Trigonal SrIrPdO6 from first principles

SrIrPdO6 was built from SrRhPdO6 (P312) by replacing Rh by Ir.

Method
VASP relaxed the cell in r2SCAN, with PBE PAW potentials (O, Sr_sv, Pd, Ir), a 520 eV cutoff, Gaussian smearing of 0.1 eV. That geometry also served for the hybrid HSE06 (VASP). A copy was also relaxed with PBEsol (VASP) and the machine-learned potential PET-OMat-S.

Computing times, on virtual CPUs of a shared Intel Xeon server
Method | k-points | One run
r2SCAN (VASP) | 8×8×7 | not given
r2SCAN (GPAW) | 8×8×7 | 7.7 min on 8 CPUs
PBEsol (VASP) | 8×8×7 | not given
HSE06 (VASP) | 8×8×6 | not given
PET-OMat-S | n/a | under 1 s on 1 CPU
One run is the wall time to compute the 9-atom cell from scratch, at fixed geometry with those k-points, plus any analysis of its bands, orbitals and charges, which differs between methods. HSE06 (VASP) takes its exact exchange from every second k-point along each axis.

Spin-orbit coupling is left out of the properties listed below, though the crystal holds Ir. The density of states is a broadened average over interpolated bands, and can be 20% or more from the value at the Fermi level itself. The spins were started parallel, and another order may lie lower.

Structure
{"space_group": "P312 (No. 149)", "abc_angstrom": [5.214, 5.214, 5.37], "angles": [90, 90, 120], "sites": [["O", "6l", 0.634, 0.008, 0.3001], ["Sr", "1a", 0, 0, 0], ["Ir", "1f", 0.6667, 0.3333, 0.5], ["Pd", "1d", 0.3333, 0.6667, 0.5]]}

Stability
At 0 K, PET-OMat-S finds no imaginary vibration in a supercell of 72 atoms.

Properties
Property | Method and value
Band gap (eV) | r2SCAN gives 0.38, HSE06 gives 1.55, PBEsol gives 0.00
Formation energy (eV/atom) | r2SCAN gives −1.275, PBEsol gives −1.197
Spin moment per atom (μB) | r2SCAN gives 0.33, HSE06 gives 0.33, PBEsol gives 0.32
Volume per atom (Å³) | r2SCAN gives 14.05, PBEsol gives 13.86, PET-OMat-S gives 14.42
Bulk modulus (GPa) | PET-OMat-S gives 89
Density of states at E_F (states/eV per atom) | PBEsol gives 0.31

In r2SCAN the valence edge is mainly O p and Ir d; the conduction edge is mainly Ir d and O p.